Relaxed structures from a DFT study of B on F's site in MgF2 (P42/mnm)

They can include metastable forms and reference structures, such as a clean host or a free molecule. Learned potentials proposed many of the starting structures, and made any amorphous part.

A periodic cell (BF51Mg26, charge -4), relaxed in r2SCAN:
78
Lattice="9.2388 0 -3.0447 0 4.6194 -9.1341 4.6194 9.2388 0" pbc="T T T"
Mg 7.448 6.942 -10.844
F 8.377 10.16 -10.629
Mg 11.531 11.546 -10.613
F 10.113 12.964 -10.642
F 7.824 5.066 -10.318
F 10.659 8.814 -10.291
Mg 9.23 4.573 -9.149
Mg 4.554 4.699 -9.136
F 3.291 7.771 -9.078
F 7.938 7.832 -9.057
Mg 4.61 9.169 -9.125
Mg 9.282 9.306 -9.096
F 6.04 10.606 -9.146
F 7.848 12.418 -9.12
F 10.609 6 -9.036
F 5.88 6.075 -8.98
F 10.499 10.879 -9.026
F 12.586 12.239 -9.021
Mg 1.971 6.963 -7.722
F 5.543 3.808 -7.629
F 3.558 5.475 -7.603
F 8.294 5.481 -7.601
Mg 6.924 6.922 -7.639
F 5.619 8.403 -7.559
F 10.262 8.407 -7.609
F 12.887 10.036 -7.621
F 3.747 10.149 -7.603
F 8.278 10.103 -7.575
Mg 6.891 11.521 -7.621
F 5.475 12.867 -7.612
Mg 11.526 11.571 -7.527
F 10.53 6.249 -6.21
F 10.549 10.677 -6.167
F 3.192 3.192 -6.149
F 7.942 3.222 -6.135
Mg 4.567 4.65 -6.125
Mg 9.312 4.677 -6.119
F 6.011 6.057 -6.075
F 3.388 7.699 -6.072
F 7.902 7.803 -6.11
Mg 4.613 9.218 -6.082
Mg 9.32 9.214 -6.075
F 6.012 10.641 -6.063
F 10.693 4.209 -4.916
F 12.503 9.663 -4.896
F 5.481 3.622 -4.82
Mg 2.392 2.328 -4.557
F 0.988 3.741 -4.593
F 8.413 5.553 -4.601
Mg 11.598 6.818 -4.61
Mg 2.399 6.898 -4.619
Mg 6.998 6.91 -4.571
F 5.622 8.344 -4.595
F 8.326 10.082 -4.604
F 3.709 5.405 -4.537
F 10.166 8.294 -4.536
Mg 7.482 2.29 -4.386
F 1.386 1.386 -3.182
Mg 9.104 0.053 -3.069
F 6.051 1.451 -3.058
B 9.457 2.186 -3.054
F 3.421 3.069 -3.086
F 7.098 3.839 -3.103
Mg 4.98 4.34 -3.055
F 6.005 6.099 -3.077
F 3.39 7.61 -3.124
Mg 4.651 9.173 -3.053
Mg 9.382 4.419 -3.043
F 10.631 6.054 -3.03
F 12.485 7.714 -3.05
F 7.882 7.841 -3.049
Mg 9.29 9.32 -3.03
F 3.824 5.464 -1.551
F 3.61 0.869 -1.538
Mg 6.956 6.909 -1.537
F 5.543 8.272 -1.532
Mg 2.012 2.356 -1.425
F 5.576 3.595 -1.321

A periodic cell (BF51Mg26, charge -2, atomic moments summing to 1 μB), relaxed in r2SCAN:
78
Lattice="9.2388 0 -3.0447 0 4.6194 -9.1341 4.6194 9.2388 0" pbc="T T T"
Mg 6.999 6.95 -10.666
F 8.392 10.206 -10.611
Mg 11.512 11.51 -10.626
F 10.161 12.968 -10.638
F 8.057 5.269 -10.498
F 10.381 8.598 -10.454
Mg 9.231 4.577 -9.139
Mg 4.608 4.659 -9.131
F 10.597 6.016 -9.111
F 5.989 6.071 -9.096
F 3.284 7.804 -9.096
F 7.905 7.838 -9.115
Mg 4.591 9.233 -9.115
Mg 9.257 9.305 -9.091
F 6.032 10.62 -9.14
F 12.52 12.348 -9.081
F 7.859 12.445 -9.119
F 10.591 10.753 -9.042
Mg 2.16 6.899 -7.707
F 5.576 3.768 -7.623
F 3.663 5.492 -7.601
F 8.305 5.5 -7.622
Mg 6.948 6.94 -7.614
F 5.592 8.372 -7.594
F 10.226 8.393 -7.611
F 3.702 10.123 -7.581
F 8.31 10.133 -7.57
F 12.933 10.077 -7.613
Mg 6.919 11.538 -7.618
F 5.509 12.903 -7.613
Mg 11.572 11.555 -7.542
F 10.567 6.176 -6.195
F 3.234 3.193 -6.122
F 7.957 3.21 -6.102
Mg 4.634 4.61 -6.097
Mg 9.301 4.672 -6.124
F 6.028 6.044 -6.092
F 3.302 7.751 -6.116
F 7.903 7.822 -6.099
Mg 4.622 9.206 -6.084
Mg 9.324 9.25 -6.072
F 6.013 10.635 -6.088
F 10.634 10.694 -6.084
F 10.559 4.102 -4.815
F 5.576 3.681 -4.671
F 12.637 9.739 -4.736
Mg 2.354 2.299 -4.582
F 0.973 3.729 -4.597
F 3.717 5.445 -4.559
F 8.372 5.514 -4.592
Mg 2.36 6.915 -4.626
Mg 6.99 6.91 -4.568
Mg 11.557 6.86 -4.599
F 5.591 8.319 -4.591
F 8.343 10.107 -4.585
F 10.182 8.314 -4.549
Mg 7.299 2.346 -4.4
B 9.656 2.098 -3.21
F 1.403 1.379 -3.135
F 3.345 3.118 -3.098
Mg 4.766 4.511 -3.052
F 6.02 6.061 -3.059
F 3.325 7.685 -3.116
Mg 13.752 9.194 -3.055
F 6.057 1.432 -3.038
Mg 9.283 4.43 -3.049
F 10.605 6.03 -3.035
F 12.476 7.698 -3.026
F 7.877 7.845 -3.049
Mg 4.647 9.176 -3.048
Mg 9.288 9.27 -3.044
F 7.316 3.742 -2.897
F 3.755 5.496 -1.558
F 3.698 0.9 -1.537
Mg 2.261 2.355 -1.526
Mg 6.964 6.918 -1.53
F 5.547 8.278 -1.519
F 5.448 3.626 -1.398

A periodic cell (BF51Mg26, atomic moments summing to 1.1 μB), relaxed in r2SCAN:
78
Lattice="9.2388 0 -3.0447 0 4.6194 -9.1341 4.6194 9.2388 0" pbc="T T T"
Mg 6.915 6.919 -10.658
F 8.326 10.143 -10.652
F 8.197 5.425 -10.645
F 10.184 8.372 -10.637
Mg 11.485 11.483 -10.615
F 10.128 12.932 -10.644
Mg 9.25 4.637 -9.159
Mg 4.63 4.65 -9.133
B 1.318 5.96 -9.141
F 10.665 6.047 -9.089
F 6.001 6.055 -9.124
F 7.849 7.822 -9.149
F 3.305 7.912 -9.138
Mg 9.226 9.227 -9.123
Mg 4.668 9.284 -9.13
F 6.057 10.646 -9.141
F 10.618 10.621 -9.089
F 12.443 12.44 -9.132
F 7.817 12.52 -9.139
F 5.538 3.722 -7.619
F 8.315 5.521 -7.627
F 3.764 5.579 -7.591
Mg 6.935 6.938 -7.612
Mg 11.558 6.938 -7.582
F 10.145 8.329 -7.604
F 5.554 8.356 -7.595
F 3.71 10.141 -7.589
F 8.321 10.154 -7.618
F 12.97 10.17 -7.588
Mg 6.943 11.569 -7.622
Mg 11.557 11.555 -7.602
F 5.436 12.835 -7.604
Mg 2.44 7.058 -7.519
F 7.851 3.202 -6.074
F 3.231 3.252 -6.118
Mg 4.647 4.632 -6.088
Mg 9.221 4.61 -6.113
F 6.037 6.036 -6.086
F 10.619 5.998 -6.113
F 7.854 7.844 -6.095
Mg 9.241 9.249 -6.094
Mg 4.662 9.278 -6.06
F 6.059 10.641 -6.104
F 10.613 10.661 -6.1
F 3.268 7.896 -6
Mg 2.324 2.328 -4.609
Mg 6.919 2.294 -4.571
F 0.909 3.713 -4.59
F 5.571 3.734 -4.574
F 10.185 3.755 -4.596
F 8.322 5.518 -4.574
F 3.746 5.562 -4.575
Mg 6.95 6.946 -4.572
Mg 11.486 6.862 -4.59
F 10.133 8.312 -4.576
F 12.821 10.043 -4.579
F 8.343 10.161 -4.575
F 5.561 8.352 -4.545
F 1.437 1.436 -3.097
F 5.999 1.411 -3.051
F 3.278 3.279 -3.145
Mg 4.668 4.666 -3.063
F 6.065 6.024 -3.055
Mg 9.248 9.235 -3.052
F 7.882 3.163 -3.046
Mg 9.227 4.596 -3.05
F 10.589 5.981 -3.038
F 12.324 7.696 -3.037
F 3.211 7.825 -3.023
F 7.846 7.856 -3.039
Mg 13.63 9.014 -3.045
Mg 4.644 9.259 -3.019
Mg 2.442 2.444 -1.625
F 3.762 0.956 -1.544
F 5.559 3.738 -1.541
F 3.715 5.524 -1.538
Mg 6.948 6.942 -1.528
F 5.446 8.217 -1.529

A periodic cell (BF51Mg26, charge +2), relaxed in r2SCAN:
78
Lattice="9.2388 0 -3.0447 0 4.6194 -9.1341 4.6194 9.2388 0" pbc="T T T"
F 10.096 12.815 -10.804
F 8.404 5.608 -10.69
Mg 6.981 7.033 -10.675
F 10.071 8.358 -10.689
Mg 11.563 11.442 -10.743
F 8.342 10.271 -10.637
F 10.679 6.007 -9.173
F 6.13 6.112 -9.15
F 7.504 3.464 -9.139
Mg 5.632 4.352 -9.128
Mg 9.231 4.671 -9.118
B 2.752 5.088 -9.101
F 3.138 7.888 -9.132
F 7.852 7.93 -9.138
Mg 4.621 9.259 -9.143
Mg 9.23 9.304 -9.134
F 6.061 10.669 -9.133
F 10.66 10.677 -9.139
F 7.567 12.858 -9.095
Mg 4.604 13.784 -9.123
F 3.685 5.431 -7.955
F 8.312 5.573 -7.623
Mg 11.54 6.936 -7.606
Mg 6.973 7.032 -7.606
Mg 2.238 7.052 -7.589
F 5.521 8.345 -7.638
F 10.135 8.348 -7.648
F 3.753 10.163 -7.582
F 12.989 10.16 -7.632
F 8.355 10.258 -7.621
F 5.484 3.566 -7.456
Mg 11.569 11.438 -7.524
Mg 6.831 11.493 -7.53
F 5.382 12.839 -7.538
F 5.957 6.017 -6.181
F 7.81 3.214 -6.078
F 3.124 3.284 -6.104
Mg 9.196 4.628 -6.096
F 10.637 5.983 -6.119
F 3.228 7.815 -6.113
F 7.802 7.9 -6.081
Mg 4.642 9.192 -6.077
Mg 9.235 9.248 -6.103
Mg 4.616 4.567 -6.012
F 6.034 10.577 -6.03
F 10.693 10.552 -6.027
F 0.824 3.666 -4.579
F 3.698 5.525 -4.576
F 8.301 5.578 -4.603
Mg 6.887 6.933 -4.605
Mg 11.537 6.919 -4.608
F 5.491 8.293 -4.552
F 10.115 8.284 -4.603
F 8.349 10.185 -4.562
F 8.412 0.964 -4.505
Mg 2.289 2.31 -4.546
Mg 6.921 2.289 -4.529
F 5.49 3.649 -4.536
F 10.056 3.689 -4.546
F 7.8 3.288 -3.061
Mg 9.168 4.697 -3.068
F 6.014 5.971 -3.107
F 10.657 5.958 -3.099
F 12.418 7.83 -3.054
F 3.186 7.868 -3.057
Mg 9.236 9.187 -3.127
F 1.443 1.362 -2.995
F 6 1.367 -2.957
F 3.208 3.209 -3.022
Mg 4.599 4.609 -3.04
F 7.76 7.889 -3.036
Mg 4.608 9.236 -3.036
Mg 6.827 6.882 -1.607
Mg 2.244 2.419 -1.545
F 5.518 3.727 -1.51
F 3.726 5.55 -1.525
F 5.458 8.261 -1.536
F 3.644 0.809 -1.152

A periodic cell (BF51Mg26, charge +4), relaxed in r2SCAN:
78
Lattice="9.2388 0 -3.0447 0 4.6194 -9.1341 4.6194 9.2388 0" pbc="T T T"
F 10.428 13.064 -10.909
F 8.213 5.51 -10.676
F 10.161 8.386 -10.723
Mg 11.606 11.354 -10.68
Mg 7.017 7.141 -10.621
F 8.356 10.083 -10.628
Mg 5.022 4.683 -9.357
F 1.488 5.449 -9.346
F 12.483 12.463 -9.252
F 7.519 12.772 -9.257
F 10.6 6.102 -9.226
F 10.555 10.751 -9.174
Mg 9.17 4.723 -9.118
F 6.044 6.221 -9.137
F 3.227 7.659 -9.121
F 7.967 7.847 -9.094
Mg 4.616 9.166 -9.144
Mg 9.343 9.208 -9.122
F 5.98 10.734 -9.145
B 2.166 4.551 -8.549
F 3.194 5.281 -7.85
F 5.449 3.797 -7.729
F 1.281 3.875 -7.702
F 12.845 10.136 -7.714
Mg 11.541 11.595 -7.677
F 8.281 5.534 -7.605
Mg 7.01 7.01 -7.568
F 5.658 8.445 -7.619
F 10.307 8.363 -7.61
F 3.632 9.912 -7.605
F 8.403 10.074 -7.638
Mg 2.337 7.202 -7.482
Mg 6.92 11.195 -7.498
F 3.242 3.126 -6.201
F 7.865 3.239 -6.191
F 5.902 6.071 -6.172
Mg 4.659 4.522 -6.055
Mg 9.237 4.63 -6.115
F 10.594 6.041 -6.102
Mg 4.652 9.176 -6.062
Mg 9.363 9.226 -6.096
F 10.631 10.736 -6.118
F 3.377 7.71 -6.012
F 7.934 7.83 -6.019
F 5.891 10.672 -6.024
Mg 6.969 2.457 -4.661
F 8.297 10.12 -4.656
Mg 2.276 2.325 -4.582
F 10.169 3.669 -4.583
F 0.931 3.77 -4.634
F 5.571 3.751 -4.554
F 3.626 5.4 -4.631
F 8.263 5.508 -4.581
Mg 11.56 6.76 -4.597
Mg 6.867 6.923 -4.612
F 12.854 10.11 -4.597
Mg 2.347 6.873 -4.532
F 5.544 8.382 -4.499
F 10.408 8.474 -4.43
F 6.053 1.451 -3.055
F 3.279 3.125 -3.103
F 7.892 3.206 -3.087
Mg 4.569 4.592 -3.08
Mg 9.232 4.63 -3.111
F 10.582 6.028 -3.066
F 5.869 6.072 -3.1
F 12.631 7.544 -3.071
Mg 9.056 9.25 -3.134
Mg 12.02 9.296 -3.073
Mg 4.466 9.356 -3.149
F 1.392 1.338 -3.005
F 3.332 7.753 -2.963
F 7.753 7.803 -2.938
Mg 2.359 2.336 -1.609
Mg 6.91 6.619 -1.63
F 3.795 0.885 -1.51
F 5.611 3.83 -1.548
F 3.632 5.342 -1.519

A periodic cell (BF51Mg26, charge -3, atomic moments summing to 0.4 μB), relaxed in r2SCAN:
78
Lattice="9.2388 0 -3.0447 0 4.6194 -9.1341 4.6194 9.2388 0" pbc="T T T"
Mg 7.275 6.94 -10.81
F 8.37 10.167 -10.636
Mg 11.535 11.545 -10.617
F 10.127 12.96 -10.644
F 7.888 5.098 -10.374
F 10.519 8.697 -10.357
Mg 9.236 4.563 -9.142
Mg 4.586 4.683 -9.137
F 10.588 6.024 -9.094
F 3.314 7.779 -9.077
F 7.952 7.817 -9.109
Mg 4.619 9.201 -9.123
Mg 9.259 9.319 -9.089
F 6.041 10.616 -9.142
F 7.864 12.422 -9.115
F 5.929 6.075 -9.049
F 10.539 10.827 -9.038
F 12.577 12.262 -9.031
Mg 2.078 6.928 -7.732
Mg 6.933 6.928 -7.65
F 5.562 3.789 -7.623
F 3.585 5.477 -7.614
F 8.293 5.484 -7.617
F 5.624 8.403 -7.572
F 10.253 8.416 -7.61
F 12.902 10.042 -7.616
F 3.724 10.138 -7.601
F 8.29 10.117 -7.562
Mg 6.899 11.534 -7.612
F 5.491 12.885 -7.612
Mg 11.549 11.554 -7.528
F 10.536 6.236 -6.213
F 3.199 3.196 -6.128
F 7.958 3.211 -6.105
Mg 4.58 4.641 -6.121
Mg 9.294 4.691 -6.129
F 6.015 6.05 -6.089
F 3.357 7.714 -6.11
F 7.904 7.807 -6.119
Mg 4.616 9.22 -6.088
Mg 9.32 9.223 -6.068
F 6.006 10.649 -6.056
F 10.595 10.685 -6.101
F 10.635 4.175 -4.897
F 5.496 3.61 -4.787
F 12.604 9.76 -4.836
F 0.987 3.751 -4.589
F 8.401 5.552 -4.598
Mg 11.586 6.825 -4.614
Mg 2.384 6.911 -4.633
Mg 6.991 6.914 -4.58
F 5.618 8.35 -4.597
F 8.313 10.084 -4.592
Mg 2.371 2.324 -4.542
F 3.715 5.423 -4.541
F 10.178 8.305 -4.533
Mg 7.274 2.33 -4.425
F 1.361 1.42 -3.11
F 6.02 1.44 -3.054
B 9.474 2.178 -3.072
F 3.402 3.08 -3.059
F 7.109 3.829 -3.071
Mg 9.373 4.442 -3.061
F 5.993 6.11 -3.075
F 3.358 7.653 -3.116
F 12.48 7.705 -3.057
F 7.876 7.842 -3.052
Mg 4.659 9.167 -3.055
Mg 9.076 0.028 -3.042
Mg 4.928 4.395 -3.048
F 10.63 6.042 -3.031
Mg 9.266 9.293 -3.028
F 3.811 5.468 -1.566
F 3.614 0.872 -1.524
Mg 6.956 6.923 -1.531
F 5.555 8.305 -1.516
Mg 2.129 2.387 -1.435
F 5.553 3.591 -1.333

A periodic cell (BF51Mg26, charge -1, atomic moments summing to 1.4 μB), relaxed in r2SCAN:
78
Lattice="9.2388 0 -3.0447 0 4.6194 -9.1341 4.6194 9.2388 0" pbc="T T T"
Mg 6.925 6.908 -10.66
F 8.339 10.125 -10.672
F 8.094 5.343 -10.587
Mg 11.5 11.502 -10.621
F 10.13 12.939 -10.642
F 10.313 8.531 -10.504
Mg 9.241 4.626 -9.17
Mg 4.591 4.663 -9.13
F 10.649 6.028 -9.069
F 5.979 6.069 -9.113
B 0.977 6.308 -9.141
F 7.866 7.824 -9.143
F 3.35 7.884 -9.13
Mg 4.66 9.27 -9.128
Mg 9.223 9.277 -9.111
F 6.063 10.623 -9.137
F 10.594 10.696 -9.068
F 12.467 12.411 -9.108
F 7.843 12.465 -9.133
F 5.544 3.738 -7.613
F 8.302 5.52 -7.638
F 3.777 5.572 -7.563
Mg 6.932 6.936 -7.615
Mg 2.374 6.996 -7.578
F 5.578 8.365 -7.587
F 10.163 8.366 -7.604
F 8.303 10.148 -7.594
F 12.952 10.14 -7.597
F 3.723 10.15 -7.587
Mg 6.926 11.563 -7.616
Mg 11.561 11.564 -7.592
F 5.436 12.821 -7.595
F 3.224 3.244 -6.113
F 7.87 3.208 -6.072
Mg 4.646 4.63 -6.083
Mg 9.232 4.654 -6.129
F 6.058 6.019 -6.078
F 10.594 6.079 -6.146
F 7.869 7.827 -6.093
Mg 9.252 9.243 -6.088
Mg 4.649 9.255 -6.064
F 6.048 10.633 -6.088
F 10.595 10.683 -6.105
F 3.288 7.845 -6.039
F 10.323 3.912 -4.731
F 12.731 9.962 -4.656
Mg 2.325 2.327 -4.589
Mg 6.942 2.288 -4.566
F 0.914 3.721 -4.596
F 5.551 3.71 -4.588
F 3.738 5.534 -4.561
F 8.35 5.503 -4.557
Mg 2.329 6.948 -4.568
Mg 6.972 6.914 -4.561
Mg 11.509 6.869 -4.59
F 5.566 8.323 -4.561
F 10.14 8.313 -4.572
F 8.344 10.148 -4.583
F 1.424 1.401 -3.125
F 6.002 1.407 -3.059
F 3.289 3.223 -3.113
Mg 9.352 4.444 -3.051
Mg 4.663 4.623 -3.052
F 6.057 6.004 -3.06
F 3.236 7.794 -3.053
Mg 13.709 9.077 -3.055
Mg 9.255 9.234 -3.051
F 7.755 3.266 -3.045
F 10.612 5.989 -3.041
F 12.373 7.721 -3.043
F 7.846 7.852 -3.039
Mg 4.645 9.232 -3.022
F 3.778 0.947 -1.566
Mg 2.382 2.376 -1.567
F 5.56 3.727 -1.522
F 3.727 5.524 -1.54
Mg 6.958 6.91 -1.534
F 5.461 8.192 -1.547

A periodic cell (BF51Mg26, charge +1, atomic moments summing to 0.6 μB), relaxed in r2SCAN:
78
Lattice="9.2388 0 -3.0447 0 4.6194 -9.1341 4.6194 9.2388 0" pbc="T T T"
F 10.138 8.303 -10.687
F 8.265 5.367 -10.599
Mg 6.936 6.878 -10.641
F 8.328 10.137 -10.632
Mg 11.475 11.499 -10.611
F 10.127 12.941 -10.644
F 7.86 7.803 -9.151
Mg 4.625 4.623 -9.132
F 5.999 6.032 -9.117
F 10.624 6.04 -9.14
F 3.232 7.826 -9.115
Mg 4.639 9.243 -9.137
Mg 9.252 9.196 -9.131
F 10.636 10.603 -9.09
F 5.989 10.707 -9.117
F 12.462 12.419 -9.123
F 7.821 12.479 -9.119
Mg 9.234 4.621 -9.036
Mg 4.627 13.38 -8.852
F 5.53 3.71 -7.602
F 3.635 5.516 -7.65
F 8.303 5.533 -7.584
Mg 2.295 6.939 -7.615
Mg 6.928 6.95 -7.609
F 10.177 8.338 -7.604
F 5.55 8.358 -7.63
F 8.374 10.113 -7.61
F 12.994 10.149 -7.574
F 3.707 10.166 -7.625
Mg 7.024 11.488 -7.578
Mg 11.565 11.541 -7.59
F 0.997 3.601 -7.372
F 3.289 3.207 -6.085
F 7.85 3.231 -6.06
Mg 4.601 4.671 -6.111
Mg 9.232 4.661 -6.089
F 6.008 6.044 -6.11
F 10.63 6.058 -6.138
F 7.867 7.835 -6.091
F 3.217 7.872 -6.105
Mg 9.275 9.223 -6.075
Mg 4.624 9.258 -6.112
F 6.079 10.586 -6.08
F 10.723 10.61 -6.028
Mg 2.342 2.315 -4.606
Mg 6.843 2.441 -4.561
F 5.539 3.818 -4.572
F 10.242 3.874 -4.609
F 8.3 5.519 -4.552
F 3.723 5.599 -4.579
Mg 6.947 6.932 -4.584
Mg 11.489 6.873 -4.583
Mg 2.333 6.976 -4.574
F 5.542 8.294 -4.625
F 10.143 8.304 -4.551
F 8.388 10.171 -4.573
F 8.735 1.258 -4.492
F 0.919 3.7 -4.519
F 1.5 1.367 -3.09
F 6.089 1.379 -3.087
F 3.29 3.281 -3.149
Mg 4.638 4.702 -3.055
Mg 4.741 9.177 -3.115
F 7.895 3.181 -3.036
Mg 9.233 4.644 -3.043
F 10.595 6.016 -3.021
F 6.024 6.076 -3.024
F 12.348 7.753 -3.045
F 3.239 7.895 -2.983
F 7.818 7.874 -3.037
Mg 9.248 9.243 -3.045
Mg 2.465 2.469 -1.626
F 3.742 0.958 -1.526
F 5.544 3.712 -1.549
F 3.691 5.515 -1.516
Mg 6.967 6.936 -1.513
F 5.485 8.327 -1.466
B 0.621 1.503 -0.581

A periodic cell (BF51Mg26, charge +3, atomic moments summing to 0.2 μB), relaxed in r2SCAN:
78
Lattice="9.2388 0 -3.0447 0 4.6194 -9.1341 4.6194 9.2388 0" pbc="T T T"
F 10.434 13.054 -10.891
F 8.204 5.502 -10.679
F 10.091 8.445 -10.718
Mg 11.58 11.347 -10.678
Mg 6.979 7.116 -10.634
F 8.236 10.221 -10.618
Mg 5.001 4.64 -9.343
F 1.567 5.597 -9.188
F 10.559 6.131 -9.238
F 10.572 10.72 -9.157
F 12.508 12.42 -9.239
Mg 9.169 4.707 -9.13
F 6.051 6.164 -9.141
F 3.214 7.694 -9.118
F 7.912 7.867 -9.12
Mg 4.623 9.187 -9.137
Mg 9.242 9.274 -9.147
F 5.996 10.682 -9.113
F 7.606 12.838 -9.121
B 2.21 4.612 -8.457
F 5.483 3.764 -7.721
F 3.239 5.325 -7.718
F 10.251 8.362 -7.663
Mg 11.598 11.519 -7.658
F 1.3 3.917 -7.649
F 8.296 5.532 -7.623
Mg 6.997 6.993 -7.587
F 5.621 8.405 -7.605
F 3.616 9.911 -7.584
F 8.384 10.09 -7.612
F 12.926 10.076 -7.59
Mg 2.276 7.254 -7.501
Mg 6.917 11.227 -7.517
F 3.245 3.121 -6.191
F 7.859 3.248 -6.2
F 5.929 6.038 -6.188
Mg 4.659 4.523 -6.07
Mg 9.256 4.599 -6.128
F 10.588 6.024 -6.119
F 7.951 7.815 -6.065
Mg 9.368 9.214 -6.109
F 10.631 10.716 -6.125
F 3.336 7.731 -6.033
Mg 4.641 9.181 -6.03
F 5.898 10.673 -6.046
Mg 6.973 2.451 -4.677
F 0.945 3.77 -4.653
F 8.326 10.121 -4.659
Mg 2.289 2.312 -4.588
F 5.531 3.694 -4.581
F 3.625 5.409 -4.645
F 8.278 5.483 -4.648
Mg 11.567 6.752 -4.615
Mg 2.322 6.884 -4.556
Mg 6.912 6.899 -4.634
F 5.595 8.332 -4.572
F 12.846 10.15 -4.622
F 10.153 3.677 -4.549
F 10.429 8.469 -4.447
F 5.972 5.935 -3.185
F 6.077 1.418 -3.063
F 3.266 3.146 -3.104
F 7.846 3.239 -3.08
Mg 4.581 4.584 -3.091
Mg 9.142 4.703 -3.089
F 10.565 6.024 -3.079
F 7.892 7.744 -3.076
Mg 9.088 9.246 -3.136
Mg 12.084 9.295 -3.115
F 1.413 1.395 -3.043
F 12.579 7.52 -3.043
F 3.255 7.739 -3.019
Mg 4.663 9.17 -2.998
Mg 6.706 6.877 -1.679
Mg 2.351 2.338 -1.609
F 3.807 0.884 -1.512
F 5.541 3.752 -1.54
F 3.643 5.349 -1.532

A periodic cell (BF51Mg26, charge +3, atomic moments summing to 0.5 μB), relaxed in r2SCAN:
78
Lattice="9.2388 0 -3.0447 0 4.6194 -9.1341 4.6194 9.2388 0" pbc="T T T"
Mg 6.874 7.095 -10.675
F 10.073 8.37 -10.698
Mg 11.456 11.338 -10.71
F 8.271 10.205 -10.615
F 10.263 12.963 -10.633
F 8.098 5.365 -10.521
F 10.651 6.088 -9.218
F 3.103 7.829 -9.151
Mg 4.592 9.288 -9.153
F 12.446 12.382 -9.15
Mg 6.515 4.542 -9.127
Mg 9.413 4.601 -9.119
B 2.936 4.958 -9.128
F 5.909 6.279 -9.144
F 7.859 7.853 -9.145
Mg 9.197 9.261 -9.115
F 10.61 10.616 -9.108
F 5.996 10.726 -9.132
F 7.702 12.796 -9.122
F 3.514 5.491 -7.943
F 8.064 5.375 -7.815
F 0.897 3.742 -7.654
F 5.655 3.722 -7.623
Mg 11.559 6.941 -7.579
Mg 6.899 7.096 -7.602
F 10.152 8.346 -7.627
F 5.529 8.451 -7.62
F 3.638 10.052 -7.598
F 12.958 10.11 -7.567
F 8.305 10.181 -7.605
Mg 6.871 11.489 -7.561
Mg 2.328 7.215 -7.488
Mg 11.531 11.372 -7.53
F 3.207 3.253 -6.155
F 10.528 6.006 -6.166
F 5.938 6.079 -6.183
F 7.811 3.157 -6.09
Mg 4.692 4.555 -6.09
Mg 9.124 4.606 -6.106
F 7.85 7.833 -6.097
Mg 9.228 9.223 -6.075
F 5.968 10.698 -6.054
F 3.294 7.848 -6.013
Mg 4.647 9.264 -6.044
F 10.607 10.601 -6.019
F 3.681 5.508 -4.653
Mg 2.335 2.293 -4.575
F 5.55 3.716 -4.563
F 10.041 3.727 -4.551
F 8.219 5.529 -4.615
Mg 11.457 6.855 -4.621
Mg 6.894 6.967 -4.595
F 10.144 8.3 -4.572
F 8.345 0.912 -4.463
Mg 6.897 2.287 -4.531
F 0.912 3.723 -4.532
F 5.571 8.385 -4.537
F 8.323 10.118 -4.522
F 3.281 3.222 -3.113
Mg 4.596 4.674 -3.099
Mg 9.096 4.677 -3.064
F 10.518 5.983 -3.097
F 5.956 6.066 -3.105
Mg 9.29 9.155 -3.053
F 1.424 1.432 -2.978
F 5.955 1.411 -2.958
F 7.825 3.206 -3.039
F 12.37 7.662 -3.038
F 3.227 7.808 -3.004
F 7.831 7.851 -2.986
Mg 13.626 9.045 -3.021
Mg 4.628 9.24 -3.009
Mg 2.282 2.566 -1.659
Mg 6.824 6.889 -1.596
F 5.511 3.835 -1.543
F 3.613 5.473 -1.549
F 5.508 8.352 -1.456
F 3.5 0.861 -1.184

A periodic cell (BF51Mg26, charge +4), relaxed in HSE06:
78
Lattice="9.2388 0 -3.0447 0 4.6194 -9.1341 4.6194 9.2388 0" pbc="T T T"
F 10.429 13.071 -10.903
F 8.211 5.508 -10.679
F 10.169 8.385 -10.714
Mg 11.607 11.355 -10.681
Mg 7.021 7.142 -10.623
F 8.356 10.086 -10.629
Mg 5.023 4.692 -9.357
F 1.487 5.444 -9.343
F 12.485 12.461 -9.251
F 7.504 12.78 -9.256
F 10.598 6.105 -9.225
F 10.559 10.748 -9.176
Mg 9.17 4.722 -9.117
F 6.047 6.217 -9.141
F 3.222 7.654 -9.118
F 7.966 7.847 -9.096
Mg 4.614 9.168 -9.145
Mg 9.34 9.211 -9.119
F 5.992 10.729 -9.144
B 2.159 4.551 -8.551
F 3.179 5.271 -7.852
F 5.448 3.803 -7.734
F 1.287 3.877 -7.705
F 12.847 10.136 -7.712
Mg 11.54 11.594 -7.677
F 8.284 5.534 -7.607
Mg 7.01 7.007 -7.571
F 5.655 8.441 -7.619
F 10.301 8.362 -7.61
F 3.634 9.916 -7.608
F 8.396 10.076 -7.638
Mg 2.336 7.199 -7.48
Mg 6.923 11.195 -7.496
F 3.243 3.122 -6.197
F 7.861 3.238 -6.189
F 5.903 6.07 -6.169
Mg 4.66 4.519 -6.054
Mg 9.237 4.63 -6.115
F 10.597 6.042 -6.099
Mg 4.651 9.182 -6.066
Mg 9.361 9.228 -6.097
F 10.63 10.737 -6.119
F 3.374 7.711 -6.018
F 7.931 7.828 -6.021
F 5.898 10.675 -6.03
Mg 6.968 2.457 -4.66
Mg 2.277 2.326 -4.58
F 10.17 3.669 -4.583
F 0.931 3.77 -4.633
F 5.57 3.753 -4.556
F 3.631 5.402 -4.63
F 8.264 5.506 -4.576
Mg 11.565 6.761 -4.598
Mg 6.867 6.922 -4.609
F 8.3 10.116 -4.649
F 12.843 10.104 -4.603
Mg 2.346 6.873 -4.532
F 5.541 8.383 -4.507
F 10.405 8.473 -4.429
Mg 4.466 9.357 -3.153
F 6.059 1.447 -3.056
F 3.275 3.125 -3.099
F 7.894 3.209 -3.087
Mg 4.572 4.589 -3.076
Mg 9.239 4.628 -3.108
F 10.587 6.027 -3.068
F 5.875 6.073 -3.09
F 12.621 7.558 -3.069
Mg 9.056 9.246 -3.133
Mg 12.022 9.304 -3.076
F 1.388 1.34 -3.007
F 3.333 7.754 -2.967
F 7.754 7.8 -2.938
Mg 2.356 2.333 -1.612
Mg 6.918 6.619 -1.627
F 3.794 0.879 -1.513
F 5.612 3.826 -1.542
F 3.636 5.345 -1.519
